Computed properties of La2Fe4RhB4 (Fmmm)

La2Fe4RhB4 was derived from La2Co5B4 (Fmmm) by replacing Co by Mn, then replacing 20% of the Mn by Rh in an ordered pattern, then replacing Mn by Fe.

PBEsol: plane-wave DFT (Quantum ESPRESSO), gave the structure
MACE-MPA-0: machine-learned potential, relaxed for itself
mBEEF: meta-GGA DFT (VASP), at the PBEsol geometry

Computing times, on virtual CPUs of a shared AMD EPYC server
Method | k-points | One run
PBEsol (Quantum ESPRESSO) | 7×7×7 | 7.4 min on 16 CPUs
mBEEF (VASP) | 7×7×7 | not given
MACE-MPA-0 | n/a | under 1 s on 1 CPU
PBEsol+DMFT (w2dynamics) | 8×8×8 | not given
One run is the wall time to compute the 11-atom cell from scratch, at fixed geometry with those k-points, plus any analysis of its bands, orbitals and charges, which differs between methods. DMFT's k-points and times are for primitive cells, which can have fewer atoms, and one run covers its bands and all the iterations of its loop.

mBEEF is a meta-GGA that was fitted to molecules, solids and adsorption together. The density of states is a broadened average over interpolated bands, and can be 20% or more from the value at the Fermi level itself. The spins were started parallel, and another order may lie lower.

data_La2Fe4RhB4
_symmetry_space_group_name_H-M 'Fmmm'
_symmetry_Int_Tables_number 69
_cell_length_a 5.169
_cell_length_b 9.802
_cell_length_c 10.789
_cell_angle_alpha 90
_cell_angle_beta 90
_cell_angle_gamma 90
loop_
_atom_site_label
_atom_site_fract_x
_atom_site_fract_y
_atom_site_fract_z
B1 0 0.1713 0.1316
Rh1 0 0 0
Fe1 0.25 0.25 0
Fe2 0.25 0.25 0.25
La1 0 0 0.3524

Property | PBEsol | MACE-MPA-0 | mBEEF
Formation energy (eV/atom) | −0.435 | −0.375 | n/a
Spin moment per atom (μB) | 0.24 | n/a | 0.32
Volume per atom (Å³) | 12.42 | 12.88 | n/a
Bulk modulus (GPa) | n/a | 150 | n/a
Density of states within 0.4 eV of E_F (states/eV per atom) | 0.73 | n/a | 0.44

It has no band gap in PBEsol, and the states at the Fermi level are mainly Fe d. Dynamical mean-field theory (PBEsol+DMFT in w2dynamics; U = 6.6 eV and J = 0.82 eV on Fe d; U = 4.5 eV and J = 0.67 eV on Rh d; no 4f states) describes the paramagnet at 600 K. Such results depend on U and J. The paramagnet is a metal whose quasiparticles are damped, so its mass enhancement is rough. It has a mass enhancement of 2.1 and unscreened d moments of up to 1.0 μB.

At 0 K, MACE-MPA-0 finds no imaginary vibration in a supercell of 44 atoms.